Tetragonal K2TiBrCl5 from first principles

This crystal was built from Rb2TiBr6 (Fm-3m) by replacing 83.3% of the Br by Cl in an ordered pattern, then replacing Rb by K.

Structure relaxed by HSE06 in the program VASP. Relaxed separately: r2SCAN (VASP), the machine-learned potential PET-OMat-S and PBEsol (ABINIT).

Computing times, on virtual CPUs of a shared AMD EPYC server
Method | k-points | One run
HSE06 (VASP) | 3×3×3 | not given
PBEsol (ABINIT) | 5×5×5 | 2 min on 8 CPUs
r2SCAN (VASP) | 5×5×5 | not given
r2SCANh (VASP) | 3×3×3 | not given
PET-OMat-S | n/a | under 1 s on 1 CPU
One run is the wall time to compute the 9-atom cell from scratch, at fixed geometry with those k-points, plus any analysis of its bands, orbitals and charges, which differs between methods. Semilocal runs correct the energies, forces and stresses of HSE06 (VASP) for a coarse k-mesh, and a single run's time leaves them out.

A machine-learned potential finds that this structure, once disturbed, distorts and gains at least 5 meV per atom. The formation energy's elemental references include the Br2 molecule. The HSE06 k-mesh is coarse, which can put its gap about 0.05 eV off.

The crystal is tetragonal (I4mm). Its primitive cell in extended XYZ format, in Å:
9
Lattice="0 5.0896 -4.9929 4.9929 5.0896 0 4.9929 0 -4.9929" pbc="T T T"
Ti 4.993 10.135 -4.993
Cl 2.329 5.083 -4.993
Cl 7.656 5.083 -4.993
Cl 4.993 5.083 -2.329
Cl 4.993 5.083 -7.656
Cl 4.993 7.801 -4.993
Br 4.993 2.486 -4.993
K 2.496 2.525 -2.496
K 7.489 7.615 -7.489

Ti has 1 Br at 2.53 and 5 Cl at 2.33 Å.

Property | HSE06 | r2SCAN | PET-OMat-S | PBEsol
Band gap (eV) | 3.15 | 2.09 | n/a | 1.74
Formation energy (eV/atom) | −1.869 | −2.022 | −1.910 | −1.818
Volume per atom (Å³) | 28.20 | 27.07 | 29.07 | 26.60

In HSE06 the gap is nearly direct; the valence edge is mainly Br p and Cl p.

At 0 K, PET-OMat-S finds it unstable, with imaginary vibration at the zone centre (down to 38i cm⁻¹).